Relaxed structures: CdBiS2Br

In CdBiS2Br, one S atom in 12 (4-fold site) was replaced by Cl, As or Sb. All runs used one cell of 30 atoms, in which the atoms and the lattice relaxed.

CdBiS2Br (C2/m), relaxed in PBE (Quantum ESPRESSO):
{"group": "C2/m", "cell": {"a": 13.254, "b": 4.064, "c": 9.7, "beta": 91.69}, "sites": [["Bi", "4i", 0.2174, 0.5, 0.3078], ["Br", "4i", 0.1371, 0.5, 0.9312], ["Cd", "2a", 0, 0, 0], ["Cd", "2c", 0, 0, 0.5], ["S", "4i", 0.0821, 0, 0.2584], ["S", "4i", 0.1447, 0.5, 0.5556]]}

Cl substituting for S (4-fold site) in CdBiS2Br (C2/m), 1 in 12, relaxed in PBE (Quantum ESPRESSO):
30
Lattice="6.6124 6.2089 0.0322 -6.6124 6.2089 -0.0322 -0.2506 0 9.7026" pbc="T T T"
Cd -6.509 6.209 0.116
Br -1.764 2.049 0.676
Br -1.843 6.209 0.687
Br -1.764 10.369 0.676
S 1.04 4.152 2.509
S 1.04 8.266 2.509
S -5.472 6.209 2.553
Bi -3.78 4.084 2.95
Bi -3.78 8.334 2.95
Bi 2.727 6.209 2.964
S -1.971 2.089 4.318
S -2.049 6.209 4.293
S -1.971 10.329 4.318
Cd 6.244 6.209 4.689
Cd -0.177 4.192 4.827
Cd -0.177 8.226 4.827
S 1.818 2.175 5.422
S 1.787 6.209 5.409
S 1.818 10.242 5.422
Bi 3.44 3.985 6.673
Bi -3.057 6.209 6.711
Bi 3.44 8.433 6.673
S -1.323 4.18 7.194
S -1.323 8.238 7.194
Cl 5.504 6.209 7.29
Br 1.603 2.114 9.042
Br 1.603 10.304 9.042
Br 1.554 6.209 9.057
Cd -0.27 4.154 9.699
Cd -0.27 8.263 9.699

As substituting for S (4-fold site) in CdBiS2Br (C2/m), 1 in 12, spin-polarized, relaxed in PBE (Quantum ESPRESSO):
30
Lattice="6.6577 6.1102 0.0222 -6.6577 6.1102 -0.0222 -0.2676 0 9.7393" pbc="T T T"
Cd -6.537 6.11 0.008
Br -1.802 1.997 0.662
Br -1.831 6.11 0.677
Br -1.802 10.223 0.662
S -5.584 6.11 2.43
S 1.004 4.067 2.522
S 1.004 8.154 2.522
Bi -3.843 4.049 2.992
Bi 2.759 6.11 3.037
Bi -3.843 8.172 2.992
S -2.072 2.011 4.341
S -2.056 6.11 4.315
S -2.072 10.209 4.341
Cd -6.775 6.11 4.715
Cd -0.127 4.07 4.897
Cd -0.127 8.151 4.897
S 1.709 1.984 5.368
S 1.716 6.11 5.425
S 1.709 10.236 5.368
Bi -3.103 6.11 6.703
Bi 3.58 4.103 6.806
Bi 3.58 8.117 6.806
S -1.327 4.075 7.222
S -1.327 8.146 7.222
As 5.448 6.11 7.259
Br 1.621 2.081 9.096
Br 1.563 6.11 9.078
Br 1.621 10.139 9.096
Cd -0.276 4.076 9.728
Cd -0.276 8.144 9.728

Sb substituting for S (4-fold site) in CdBiS2Br (C2/m), 1 in 12, spin-polarized, relaxed in PBE (Quantum ESPRESSO):
30
Lattice="6.6228 6.1188 0.105 -6.6228 6.1188 -0.105 -0.1467 0 9.9568" pbc="T T T"
Cd -6.403 6.119 0.065
Br -1.747 2.036 0.743
Br -1.8 6.119 0.694
Br -1.747 10.201 0.743
S -5.428 6.119 2.412
S 1.056 4.086 2.595
S 1.056 8.151 2.595
Bi -3.741 4.009 3.044
Bi -3.741 8.228 3.044
Bi 2.766 6.119 3.156
S -2.001 2.045 4.42
S -1.988 6.119 4.391
S -2.001 10.193 4.42
Cd 6.512 6.119 4.822
Cd -0.082 4.086 4.994
Cd -0.082 8.151 4.994
S 1.717 1.985 5.478
S 1.717 10.252 5.478
S 1.749 6.119 5.55
Bi -3.036 6.119 6.773
Bi 3.563 4.021 6.94
Bi 3.563 8.217 6.94
S -1.283 4.105 7.352
S -1.283 8.133 7.352
Sb 5.557 6.119 7.598
Br 1.759 2.159 9.3
Br 1.643 6.119 9.266
Br 1.759 10.079 9.3
Cd -0.165 4.086 9.936
Cd -0.165 8.151 9.936
